Relaxed structures: SnCSi6

One point defect at a time was put into SnCSi6: C vacancy; Cu interstitial. The perfect cell has 32 atoms. Its lattice was held, and the atoms relaxed.

A neutral C vacancy in SnCSi6 (P-42m), 32-atom cell, relaxed in PBE (GPAW):
{"group": "I-42m", "cell": {"a": 10.765, "c": 10.524}, "sites": [["C", "2b", 0, 0, 0.5], ["C", "4c", 0, 0.5, 0], ["Si", "8i", 0.0889, 0.0889, 0.8522], ["Si", "8i", 0.1139, 0.1139, 0.3945], ["Si", "16j", 0.0012, 0.2541, 0.7357], ["Si", "16j", 0.0995, 0.3889, 0.1137], ["Sn", "8i", 0.2283, 0.2283, 0.9954]]}

A neutral Cu interstitial in SnCSi6 (P-42m), 32-atom cell, relaxed in PBE (GPAW):
33
Lattice="5.3823 5.3823 5.2621 -5.3823 5.3823 5.2621 5.3823 -5.3823 5.2621" pbc="T T T"
C 0.17 0.174 0.236
Si 1.252 -1.002 1.347
Si -1.006 1.255 1.347
Si 1.145 1.149 4.256
Sn 2.763 -2.641 5.337
Sn -2.645 2.766 5.337
Sn 2.776 2.78 5.388
Si 6.446 -0.984 6.35
Si -0.988 6.449 6.35
Si 4.319 1.209 6.545
Si 1.206 4.322 6.545
Si 1.145 -1.109 6.567
Si -1.112 1.149 6.567
Si 5.611 -2.624 7.95
Si -2.628 5.614 7.95
Si 2.735 0.046 7.95
Si 0.043 2.739 7.95
Si 5.501 2.742 7.964
Si 2.738 5.505 7.964
Si 4.339 -1.157 9.266
Si 6.642 1.134 9.324
Si -1.161 4.342 9.266
Si 4.29 4.294 9.332
Si 1.13 6.646 9.324
Si 1.158 1.162 9.387
C 5.496 -0.048 10.453
C -0.052 5.5 10.453
Sn 2.744 2.747 10.552
C 5.37 5.373 10.637
Si 5.348 2.65 13.078
Si 2.647 5.351 13.078
Si 3.009 3.013 13.372
Cu 4.504 4.507 14.667
